Computed properties of Ti2Nb2AgCu5 (P4mm)

This crystal was derived from Ti2Ta2AgCu5 (P4mm; itself made from Ti2Cu3 by substitution) by replacing Ta by Nb.

The geometry is from r2SCAN (VASP, 500 eV cutoff) under symmetry constraints. Values from PBEsol (GPAW) and the machine-learned potential PET-OMat-S follow a separate relaxation.

Computing times, on virtual CPUs of a shared AMD EPYC server
Method | k-points | One run
r2SCAN (VASP) | 11×11×3 | not given
PBEsol (GPAW) | 11×11×3 | 6.3 min on 8 CPUs
r2SCAN+rVV10 (VASP) | 11×11×3 | not given
PET-OMat-S | n/a | under 1 s on 1 CPU
One run is the wall time to compute the 10-atom cell from scratch, at fixed geometry with those k-points, plus any analysis of its bands, orbitals and charges, which differs between methods.

A machine-learned potential finds that this structure, once disturbed, distorts and gains at least 7 meV per atom. r2SCAN tends to overstate a metal's moments. The density of states is a broadened average over interpolated bands, and can be 20% or more from the value at the Fermi level itself. The spins were started parallel, and another order may lie lower.

data_Ti2Nb2AgCu5
_symmetry_space_group_name_H-M 'P4mm'
_symmetry_Int_Tables_number 99
_cell_length_a 3.224
_cell_length_b 3.224
_cell_length_c 14.058
_cell_angle_alpha 90
_cell_angle_beta 90
_cell_angle_gamma 90
loop_
_atom_site_label
_atom_site_fract_x
_atom_site_fract_y
_atom_site_fract_z
Ti1 0.5 0.5 0.8553
Ti2 0 0 0.1363
Cu1 0.5 0.5 0.0398
Cu2 0.5 0.5 0.2313
Cu3 0.5 0.5 0.6722
Cu4 0 0 0.7595
Cu5 0 0 0.9517
Ag1 0 0 0.3312
Nb1 0.5 0.5 0.4557
Nb2 0 0 0.567

Method | Formation energy (eV/atom) | Spin moment per atom (μB) | Volume per atom (Å³) | Density of states at E_F (states/eV per atom)
r2SCAN | 0.047 | 0.12 | 14.61 | 0.62
PBEsol | 0.029 | 0.05 | 14.32 | 0.74
PET-OMat-S | 0.038 | n/a | 14.93 | n/a

It has no band gap in r2SCAN, and the states at the Fermi level are mainly Nb d and Ti d. r2SCAN in the program GPAW has no result, as it didn't converge within the allowed steps.

At 0 K, PET-OMat-S finds almost no stiffness against one strain. In r2SCAN it is unstable against its elements.